Relaxed structures: GeSiC

Films of GeSiC with (100) faces were cut to different thicknesses. Each has the bulk's composition, and bare surfaces. Indices refer to the conventional cell of the ordered crystal (I-4m2). The in-plane lattice was held at the bulk's, and all atoms relaxed.

GeSiC (I-4m2), relaxed in r2SCAN+D3(BJ):
{"group": "I-4m2", "cell": {"a": 3.367, "c": 14.625}, "sites": [["C", "4e", 0, 0, 0.1736], ["Ge", "2b", 0, 0, 0.5], ["Ge", "2d", 0, 0.5, 0.75], ["Si", "4f", 0, 0.5, 0.1044]]}

The (100) surface of GeSiC (I-4m2), 5.0 Å film, relaxed in r2SCAN:
18
Lattice="3.3824 0 0 0 14.6613 0 0 0 16.324" pbc="T T F"
Ge 1.691 14.475 5.851
C 1.691 10.132 6.547
C 1.691 4.788 6.562
Si 0 5.547 6.583
Ge 0 11.054 6.685
Si 0 1.148 6.863
C 0 2.48 8.162
Ge 1.691 3.631 8.162
Ge 0 7.408 8.162
Si 1.691 9.233 8.162
C 0 12.437 8.162
Si 1.691 13.472 8.162
Si 0 1.148 9.461
Ge 0 11.054 9.639
Si 0 5.547 9.741
C 1.691 4.788 9.762
C 1.691 10.132 9.777
Ge 1.691 14.475 10.473

The (100) surface of GeSiC (I-4m2), 5.0 Å film, relaxed in PBEsol:
18
Lattice="3.324 0 0 0 14.9815 0 0 0 16.324" pbc="T T F"
Ge 1.662 14.737 5.84
C 1.662 4.891 6.604
Si 0 5.683 6.633
C 1.662 10.386 6.56
Ge 0 11.336 6.697
Si 0 1.13 6.904
C 0 2.512 8.162
Ge 1.662 3.677 8.162
Ge 0 7.599 8.162
Si 1.662 9.461 8.162
C 0 12.727 8.162
Si 1.662 13.767 8.162
Si 0 1.13 9.42
Ge 0 11.336 9.627
C 1.662 4.891 9.72
Si 0 5.683 9.691
C 1.662 10.386 9.764
Ge 1.662 14.737 10.484

The (100) surface of GeSiC (I-4m2), 5.0 Å film, relaxed in r2SCAN+D3(BJ):
18
Lattice="3.3673 0 0 0 14.6262 0 0 0 16.324" pbc="T T F"
Ge 1.684 14.433 5.849
C 1.684 10.105 6.545
C 1.684 4.775 6.56
Si 0 5.54 6.578
Ge 0 11.03 6.685
Si 0 1.144 6.866
C 0 2.475 8.162
Ge 1.684 3.623 8.162
Ge 0 7.391 8.162
Si 1.684 9.21 8.162
C 0 12.408 8.162
Si 1.684 13.441 8.162
Si 0 1.144 9.458
Ge 0 11.03 9.639
Si 0 5.54 9.746
C 1.684 4.775 9.764
C 1.684 10.105 9.779
Ge 1.684 14.433 10.475

The (100) surface of GeSiC (I-4m2), 6.6 Å film, relaxed in r2SCAN:
24
Lattice="3.3824 0 0 0 14.6613 0 0 0 17.986" pbc="T T F"
Ge 1.691 14.567 6.131
C 1.691 10.319 6.394
Si 0 5.379 6.482
C 1.691 4.633 6.651
Ge 0 11.169 6.684
Si 0 1.065 7.265
Ge 0 7.416 7.606
Si 1.691 9.037 7.689
Ge 1.691 3.557 8.265
C 0 12.344 8.269
Si 1.691 13.374 8.319
C 0 2.438 8.499
C 1.691 9.768 9.487
C 1.691 5.014 9.717
Si 0 6.043 9.667
Ge 0 10.888 9.721
Si 0 1.706 10.297
Ge 1.691 0.085 10.38
Si 1.691 8.396 10.721
Ge 1.691 3.838 11.302
C 0 11.964 11.335
Si 1.691 12.71 11.504
C 0 2.989 11.592
Ge 0 7.237 11.855

The (100) surface of GeSiC (I-4m2), 6.6 Å film, relaxed in PBEsol:
24
Lattice="3.324 0 0 0 14.9815 0 0 0 17.986" pbc="T T F"
Ge 1.662 14.826 6.17
C 1.662 10.598 6.364
Si 0 5.501 6.474
C 1.662 4.741 6.651
Ge 0 11.48 6.686
Si 0 0.968 7.434
Ge 0 7.574 7.593
Si 1.662 9.335 7.666
Ge 1.662 3.628 8.25
C 0 12.595 8.327
Si 1.662 13.642 8.356
C 0 2.49 8.511
C 1.662 9.981 9.475
Si 0 6.151 9.63
C 1.662 5.104 9.659
Ge 0 11.118 9.736
Si 0 1.844 10.32
Ge 1.662 0.083 10.393
Si 1.662 8.459 10.552
Ge 1.662 3.989 11.3
C 0 12.232 11.335
Si 1.662 12.992 11.512
C 0 3.107 11.622
Ge 0 7.336 11.816

The (100) surface of GeSiC (I-4m2), 6.6 Å film, relaxed in r2SCAN+D3(BJ):
24
Lattice="3.3673 0 0 0 14.6262 0 0 0 17.986" pbc="T T F"
Ge 1.684 14.526 6.134
C 1.684 10.305 6.388
Si 0 5.362 6.472
C 1.684 4.613 6.65
Ge 0 11.157 6.685
Si 0 1.052 7.28
Ge 0 7.397 7.597
Si 1.684 9.022 7.679
Ge 1.684 3.545 8.268
C 0 12.317 8.28
Si 1.684 13.347 8.329
C 0 2.427 8.508
C 1.684 9.74 9.478
C 1.684 5.004 9.706
Si 0 6.034 9.657
Ge 0 10.858 9.718
Si 0 1.709 10.307
Ge 1.684 0.084 10.389
Si 1.684 8.365 10.706
Ge 1.684 3.844 11.301
C 0 11.926 11.336
Si 1.684 12.675 11.514
C 0 2.992 11.598
Ge 0 7.213 11.852

The (100) surface of GeSiC (I-4m2), 8.3 Å film, relaxed in r2SCAN:
30
Lattice="3.3824 0 0 0 14.6613 0 0 0 19.648" pbc="T T F"
Ge 1.691 14.616 5.762
C 1.691 4.83 6.638
Si 0 5.586 6.563
C 1.691 9.995 6.628
Ge 0 10.871 6.723
Si 0 1.113 6.915
Si 1.691 13.332 7.896
Ge 0 7.398 8.048
Ge 1.691 3.598 8.121
C 0 12.33 8.061
C 0 2.471 8.194
Si 1.691 9.047 8.185
Si 0 1.533 9.824
C 1.691 4.71 9.824
Si 0 5.734 9.824
C 1.691 10.044 9.824
Ge 0 11.227 9.824
Ge 1.691 14.625 9.824
C 0 2.471 11.454
Ge 1.691 3.598 11.527
Si 1.691 9.047 11.463
Ge 0 7.398 11.6
C 0 12.33 11.587
Si 1.691 13.332 11.752
Si 0 1.113 12.733
Ge 0 10.871 12.925
C 1.691 4.83 13.01
C 1.691 9.995 13.02
Si 0 5.586 13.085
Ge 1.691 14.616 13.886

The (100) surface of GeSiC (I-4m2), 8.3 Å film, relaxed in PBEsol:
30
Lattice="3.324 0 0 0 14.9815 0 0 0 19.648" pbc="T T F"
Ge 1.662 14.92 5.764
Si 0 5.719 6.582
C 1.662 10.216 6.626
C 1.662 4.952 6.664
Ge 0 11.13 6.765
Si 0 1.004 7.1
Si 1.662 13.63 7.883
Ge 1.662 3.675 8.115
Ge 0 7.544 8.073
C 0 12.604 8.087
C 0 2.542 8.196
Si 1.662 9.302 8.197
Si 0 1.617 9.824
C 1.662 4.797 9.824
Si 0 5.821 9.824
C 1.662 10.291 9.824
Ge 0 11.499 9.824
Ge 1.662 14.949 9.824
C 0 2.542 11.452
Ge 1.662 3.675 11.533
Si 1.662 9.302 11.451
Ge 0 7.544 11.575
C 0 12.604 11.561
Si 1.662 13.63 11.765
Si 0 1.004 12.548
Ge 0 11.13 12.883
C 1.662 4.952 12.984
C 1.662 10.216 13.022
Si 0 5.719 13.066
Ge 1.662 14.92 13.884

The (100) surface of GeSiC (I-4m2), 8.3 Å film, relaxed in r2SCAN+D3(BJ):
30
Lattice="3.3673 0 0 0 14.6262 0 0 0 19.648" pbc="T T F"
Ge 1.684 14.575 5.764
C 1.684 4.818 6.638
Si 0 5.577 6.557
C 1.684 9.965 6.628
Ge 0 10.846 6.729
Si 0 1.104 6.924
Si 1.684 13.303 7.899
Ge 1.684 3.589 8.123
Ge 0 7.376 8.054
C 0 12.302 8.067
C 0 2.466 8.196
Si 1.684 9.03 8.191
Si 0 1.532 9.824
C 1.684 4.699 9.824
Si 0 5.72 9.824
C 1.684 10.026 9.824
Ge 0 11.206 9.824
Ge 1.684 14.59 9.824
C 0 2.466 11.452
Ge 1.684 3.589 11.525
Si 1.684 9.03 11.457
Ge 0 7.376 11.594
C 0 12.302 11.581
Si 1.684 13.303 11.749
Si 0 1.104 12.724
Ge 0 10.846 12.919
C 1.684 4.818 13.01
C 1.684 9.965 13.02
Si 0 5.577 13.091
Ge 1.684 14.575 13.884

The (100) surface of GeSiC (I-4m2), 10.0 Å film, relaxed in r2SCAN:
36
Lattice="3.3824 0 0 0 14.6613 0 0 0 21.31" pbc="T T F"
Ge 1.691 14.64 5.844
C 1.691 10.133 6.541
Si 0 5.443 6.565
C 1.691 4.682 6.675
Ge 0 10.994 6.727
Si 0 1.016 7.106
Ge 0 7.421 7.788
Si 1.691 9.044 8.009
Si 1.691 13.412 7.993
C 0 12.379 8.141
Ge 1.691 3.49 8.199
C 0 2.392 8.375
Si 0 5.763 9.597
C 1.691 9.992 9.698
C 1.691 4.768 9.768
Ge 0 11.153 9.76
Ge 1.691 14.656 9.992
Si 0 1.57 10.085
Si 1.691 8.9 11.225
Ge 0 7.326 11.318
C 0 12.099 11.542
C 0 2.661 11.612
Ge 1.691 3.822 11.55
Si 1.691 13.094 11.713
C 1.691 9.723 12.935
Ge 0 10.821 13.111
C 1.691 5.048 13.169
Si 0 1.714 13.301
Si 0 6.081 13.317
Ge 1.691 0.09 13.522
Si 1.691 8.347 14.204
Ge 1.691 3.663 14.583
C 0 12.012 14.635
Si 1.691 12.774 14.745
C 0 2.802 14.769
Ge 0 7.309 15.466

The (100) surface of GeSiC (I-4m2), 10.0 Å film, relaxed in PBEsol:
36
Lattice="3.324 0 0 0 14.9815 0 0 0 21.31" pbc="T T F"
Ge 1.662 0.005 5.855
C 1.662 10.375 6.506
Si 0 5.527 6.603
C 1.662 4.754 6.721
Ge 0 11.276 6.723
Si 0 0.939 7.272
Ge 0 7.554 7.797
Si 1.662 9.337 7.992
Si 1.662 13.718 7.975
Ge 1.662 3.54 8.238
C 0 12.659 8.151
C 0 2.433 8.428
Si 0 5.859 9.602
C 1.662 10.241 9.674
Ge 0 11.423 9.741
C 1.662 4.861 9.779
Ge 1.662 14.967 10.003
Si 0 1.62 10.136
Si 1.662 9.111 11.174
Ge 0 7.476 11.307
C 0 12.351 11.531
C 0 2.75 11.636
Ge 1.662 3.932 11.569
Si 1.662 13.35 11.708
C 1.662 9.923 12.882
Ge 0 11.031 13.072
C 1.662 5.168 13.159
Si 0 1.847 13.318
Si 0 6.227 13.335
Ge 1.662 0.063 13.513
Si 1.662 8.43 14.038
Ge 1.662 3.785 14.587
C 0 12.245 14.589
Si 1.662 13.017 14.707
C 0 2.884 14.804
Ge 0 7.496 15.455

The (100) surface of GeSiC (I-4m2), 10.0 Å film, relaxed in r2SCAN+D3(BJ):
36
Lattice="3.3673 0 0 0 14.6262 0 0 0 21.31" pbc="T T F"
Ge 1.684 14.603 5.847
C 1.684 10.108 6.54
Si 0 5.432 6.564
C 1.684 4.668 6.68
Ge 0 10.971 6.734
Si 0 1.001 7.125
Ge 0 7.401 7.798
Si 1.684 9.027 8.013
Si 1.684 13.384 7.998
C 0 12.351 8.149
Ge 1.684 3.479 8.204
C 0 2.384 8.383
Si 0 5.749 9.602
C 1.684 9.972 9.697
C 1.684 4.757 9.769
Ge 0 11.13 9.761
Ge 1.684 14.621 9.994
Si 0 1.568 10.091
Si 1.684 8.882 11.219
Ge 0 7.308 11.316
Ge 1.684 3.816 11.549
C 0 12.07 11.541
C 0 2.659 11.613
Si 1.684 13.062 11.708
C 1.684 9.698 12.927
Ge 0 10.792 13.106
C 1.684 5.038 13.161
Si 0 1.714 13.297
Si 0 6.071 13.312
Ge 1.684 0.088 13.512
Si 1.684 8.314 14.185
Ge 1.684 3.658 14.576
C 0 11.981 14.63
Si 1.684 12.745 14.746
C 0 2.794 14.77
Ge 0 7.29 15.463
